Relaxed structures: KAgIn2Se4

In KAgIn2Se4, every Se atom was replaced by S or Te. Each began in the structure of KAgIn2Se4, and the atoms and the lattice relaxed within its symmetry.

KAgIn2S4 (I-4), held on the lattice of KAgIn2Se4, relaxed in PBE (Quantum ESPRESSO):
{"group": "I-4", "cell": {"a": 6.818, "c": 11.024}, "sites": [["Ag", "2c", 0, 0.5, 0.25], ["In", "2b", 0, 0, 0.5], ["In", "2d", 0, 0.5, 0.75], ["K", "2a", 0, 0, 0], ["S", "8g", 0.1942, 0.7741, 0.6407]]}
